Relaxed structures: Ba2SrGa

In Ba2SrGa, one Ba atom in 16 was replaced by K, Rb or La. All runs used one cell of 32 atoms, in which the atoms and the lattice relaxed.

Ba2SrGa (P4/mmm), relaxed in r2SCAN:
{"group": "P4/mmm", "cell": {"a": 4.2, "c": 10.65}, "sites": [["Ba", "2g", 0, 0, 0.3265], ["Ga", "1d", 0.5, 0.5, 0.5], ["Sr", "1c", 0.5, 0.5, 0]]}

Ba2SrGa (P4/mmm), relaxed in PBEsol:
{"group": "P4/mmm", "cell": {"a": 4.105, "c": 10.236}, "sites": [["Ba", "2g", 0, 0, 0.3223], ["Ga", "1d", 0.5, 0.5, 0.5], ["Sr", "1c", 0.5, 0.5, 0]]}

K substituting for Ba in Ba2SrGa (P4/mmm), 1 in 16, relaxed in r2SCAN:
{"group": "I4mm", "cell": {"a": 11.862, "c": 21.394}, "sites": [["Ba", "2a", 0, 0, 0.3328], ["Ba", "2a", 0, 0, 0.6632], ["Ba", "2a", 0, 0, 0.8369], ["Ba", "4b", 0, 0.5, 0.1627], ["Ba", "4b", 0, 0.5, 0.3368], ["Ba", "8c", 0.2481, 0.2481, 0.1641], ["Ba", "8c", 0.2492, 0.2492, 0.8379], ["Ga", "8d", 0, 0.2501, 0.75], ["Ga", "8d", 0, 0.2534, 0.252], ["K", "2a", 0, 0, 0.1556], ["Sr", "8d", 0, 0.2494, 0.5], ["Sr", "8d", 0, 0.251, 0.9991]]}

K substituting for Ba in Ba2SrGa (P4/mmm), 1 in 16, relaxed in PBEsol:
{"group": "I4mm", "cell": {"a": 11.599, "c": 20.563}, "sites": [["Ba", "2a", 0, 0, 0.3359], ["Ba", "2a", 0, 0, 0.6614], ["Ba", "2a", 0, 0, 0.8391], ["Ba", "4b", 0, 0.5, 0.1607], ["Ba", "4b", 0, 0.5, 0.3386], ["Ba", "8c", 0.2486, 0.2486, 0.1622], ["Ba", "8c", 0.2493, 0.2493, 0.8397], ["Ga", "8d", 0, 0.2498, 0.7501], ["Ga", "8d", 0, 0.2527, 0.2518], ["K", "2a", 0, 0, 0.1536], ["Sr", "8d", 0, 0.2495, 0.5001], ["Sr", "8d", 0, 0.2513, 0.999]]}

Rb substituting for Ba in Ba2SrGa (P4/mmm), 1 in 16, relaxed in r2SCAN:
{"group": "I4mm", "cell": {"a": 11.882, "c": 21.444}, "sites": [["Ba", "2a", 0, 0, 0.3316], ["Ba", "2a", 0, 0, 0.6639], ["Ba", "2a", 0, 0, 0.8368], ["Ba", "4b", 0, 0.5, 0.1628], ["Ba", "4b", 0, 0.5, 0.3374], ["Ba", "8c", 0.2488, 0.2488, 0.1647], ["Ba", "8c", 0.2495, 0.2495, 0.838], ["Ga", "8d", 0, 0.2505, 0.7505], ["Ga", "8d", 0, 0.2555, 0.2527], ["Rb", "2a", 0, 0, 0.1522], ["Sr", "8d", 0, 0.2487, 0.5002], ["Sr", "8d", 0, 0.2526, 0.9977]]}

Rb substituting for Ba in Ba2SrGa (P4/mmm), 1 in 16, relaxed in PBEsol:
{"group": "I4mm", "cell": {"a": 11.616, "c": 20.601}, "sites": [["Ba", "2a", 0, 0, 0.335], ["Ba", "2a", 0, 0, 0.6618], ["Ba", "2a", 0, 0, 0.839], ["Ba", "4b", 0, 0.5, 0.1608], ["Ba", "4b", 0, 0.5, 0.3392], ["Ba", "8c", 0.249, 0.249, 0.1626], ["Ba", "8c", 0.2494, 0.2494, 0.8398], ["Ga", "8d", 0, 0.2501, 0.7505], ["Ga", "8d", 0, 0.2545, 0.2525], ["Rb", "2a", 0, 0, 0.1509], ["Sr", "8d", 0, 0.2489, 0.5002], ["Sr", "8d", 0, 0.2527, 0.9977]]}

La substituting for Ba in Ba2SrGa (P4/mmm), 1 in 16, relaxed in r2SCAN:
{"group": "I4mm", "cell": {"a": 11.824, "c": 21.151}, "sites": [["Ba", "2a", 0, 0, 0.3409], ["Ba", "2a", 0, 0, 0.6619], ["Ba", "2a", 0, 0, 0.8365], ["Ba", "4b", 0, 0.5, 0.1642], ["Ba", "4b", 0, 0.5, 0.3363], ["Ba", "8c", 0.2492, 0.2492, 0.161], ["Ba", "8c", 0.2498, 0.2498, 0.3358], ["Ga", "8d", 0, 0.2424, 0.2462], ["Ga", "8d", 0, 0.2504, 0.7485], ["La", "2a", 0, 0, 0.1773], ["Sr", "8d", 0, 0.2457, 0.0039], ["Sr", "8d", 0, 0.2521, 0.5001]]}

La substituting for Ba in Ba2SrGa (P4/mmm), 1 in 16, relaxed in PBEsol:
{"group": "I4mm", "cell": {"a": 11.552, "c": 20.371}, "sites": [["Ba", "2a", 0, 0, 0.3422], ["Ba", "2a", 0, 0, 0.6595], ["Ba", "2a", 0, 0, 0.8384], ["Ba", "4b", 0, 0.5, 0.1617], ["Ba", "4b", 0, 0.5, 0.3385], ["Ba", "8c", 0.2491, 0.2491, 0.1589], ["Ba", "8c", 0.2498, 0.2498, 0.3381], ["Ga", "8d", 0, 0.2434, 0.2469], ["Ga", "8d", 0, 0.2505, 0.7486], ["La", "2a", 0, 0, 0.1746], ["Sr", "8d", 0, 0.2453, 0.0037], ["Sr", "8d", 0, 0.2522, 0.5]]}
